Relaxed structures: Pb8Te

The outermost plane of Pb on both faces of a (001) film of Pb8Te was replaced by Ge, Sr or Sn. The film has 36 atoms in its cell. They relaxed, at the in-plane lattice that an earlier step gave it.

A (001) film of Pb8Te, about 10 Å thick, relaxed in PBEsol:
36
Lattice="10.3696 0 0 0 10.3696 0 0 0 20.5215" pbc="T T F"
Te 5.185 5.185 6.514
Pb 5.185 1.807 6.624
Pb 1.882 1.882 6.618
Pb 8.488 1.882 6.618
Pb 1.807 5.185 6.624
Pb 8.563 5.185 6.624
Pb 1.882 8.488 6.618
Pb 8.488 8.488 6.618
Pb 5.185 8.563 6.624
Te 0 0 8.409
Pb 3.497 0 8.897
Pb 6.873 0 8.897
Pb 0 3.497 8.897
Pb 0 6.873 8.897
Pb 3.511 3.511 9.053
Pb 6.858 3.511 9.053
Pb 3.511 6.858 9.053
Pb 6.858 6.858 9.053
Pb 1.673 1.673 11.469
Pb 8.696 1.673 11.469
Pb 1.673 8.696 11.469
Pb 8.696 8.696 11.469
Pb 5.185 1.688 11.625
Pb 1.688 5.185 11.625
Pb 8.682 5.185 11.625
Pb 5.185 8.682 11.625
Te 5.185 5.185 12.113
Pb 3.378 0 13.897
Pb 6.992 0 13.897
Pb 3.303 3.303 13.904
Pb 7.067 3.303 13.904
Pb 0 3.378 13.897
Pb 0 6.992 13.897
Pb 3.303 7.067 13.904
Pb 7.067 7.067 13.904
Te 0 0 14.008

A (001) film of Pb8Te, about 10 Å thick, with Ge for the outermost Pb, relaxed in PBEsol:
36
Lattice="10.3696 0 0 0 10.3696 0 0 0 20.4926" pbc="T T F"
Te 5.185 5.185 5.735
Ge 2.528 2.528 6.75
Ge 7.842 2.528 6.75
Ge 2.528 7.842 6.75
Ge 7.842 7.842 6.75
Ge 5.185 2.657 6.886
Ge 2.657 5.185 6.886
Ge 7.712 5.185 6.886
Ge 5.185 7.712 6.886
Te 0 0 8.01
Pb 3.13 0 8.249
Pb 7.239 0 8.249
Pb 0 3.13 8.249
Pb 0 7.239 8.249
Pb 3.548 3.548 9.37
Pb 6.822 3.548 9.37
Pb 3.548 6.822 9.37
Pb 6.822 6.822 9.37
Pb 1.637 1.637 11.123
Pb 8.733 1.637 11.123
Pb 1.637 8.733 11.123
Pb 8.733 8.733 11.123
Pb 5.185 2.055 12.243
Pb 2.055 5.185 12.243
Pb 8.315 5.185 12.243
Pb 5.185 8.315 12.243
Te 5.185 5.185 12.483
Ge 2.527 0 13.606
Ge 7.842 0 13.606
Ge 0 2.527 13.606
Ge 0 7.842 13.606
Ge 2.657 2.657 13.742
Ge 7.713 2.657 13.742
Ge 2.657 7.713 13.742
Ge 7.713 7.713 13.742
Te 0 0 14.758

A (001) film of Pb8Te, about 10 Å thick, with Sr for the outermost Pb, relaxed in PBEsol:
36
Lattice="10.3696 0 0 0 10.3696 0 0 0 20.4926" pbc="T T F"
Te 5.185 5.185 5.22
Sr 1.681 1.681 6.535
Sr 8.689 1.681 6.535
Sr 5.185 2.212 6.523
Sr 2.212 5.185 6.523
Sr 8.158 5.185 6.523
Sr 5.185 8.158 6.523
Sr 1.681 8.689 6.535
Sr 8.689 8.689 6.535
Te 0 0 8.683
Pb 3.61 0 8.839
Pb 6.759 0 8.839
Pb 0 3.61 8.839
Pb 0 6.759 8.839
Pb 3.412 3.412 9.248
Pb 6.957 3.412 9.248
Pb 3.412 6.957 9.248
Pb 6.957 6.957 9.248
Pb 1.773 1.773 11.244
Pb 8.597 1.773 11.244
Pb 1.773 8.597 11.244
Pb 8.597 8.597 11.244
Pb 5.185 1.575 11.654
Pb 1.575 5.185 11.654
Pb 8.795 5.185 11.654
Pb 5.185 8.795 11.654
Te 5.185 5.185 11.809
Sr 2.973 0 13.97
Sr 7.397 0 13.97
Sr 0 2.973 13.97
Sr 3.504 3.504 13.958
Sr 6.865 3.504 13.958
Sr 3.504 6.865 13.958
Sr 6.865 6.865 13.958
Sr 0 7.397 13.97
Te 0 0 15.273

A (001) film of Pb8Te, about 10 Å thick, with Sn for the outermost Pb, relaxed in PBEsol:
36
Lattice="10.3696 0 0 0 10.3696 0 0 0 20.4926" pbc="T T F"
Te 5.185 5.185 6.498
Sn 5.185 1.961 6.713
Sn 2.084 2.084 6.699
Sn 8.286 2.084 6.699
Sn 1.961 5.185 6.713
Sn 8.409 5.185 6.713
Sn 2.084 8.286 6.699
Sn 8.286 8.286 6.699
Sn 5.185 8.409 6.713
Te 0 0 7.88
Pb 3.5 0 8.842
Pb 6.869 0 8.842
Pb 0 3.5 8.842
Pb 0 6.869 8.842
Pb 3.531 3.531 9.194
Pb 6.838 3.531 9.194
Pb 3.531 6.838 9.194
Pb 6.838 6.838 9.194
Pb 1.654 1.654 11.299
Pb 8.716 1.654 11.299
Pb 1.654 8.716 11.299
Pb 8.716 8.716 11.299
Pb 5.185 1.684 11.65
Pb 1.684 5.185 11.65
Pb 8.685 5.185 11.65
Pb 5.185 8.685 11.65
Te 5.185 5.185 12.612
Sn 3.224 0 13.78
Sn 7.146 0 13.78
Sn 3.101 3.101 13.793
Sn 7.269 3.101 13.793
Sn 0 3.224 13.78
Sn 0 7.146 13.78
Sn 3.101 7.269 13.793
Sn 7.269 7.269 13.793
Te 0 0 13.995
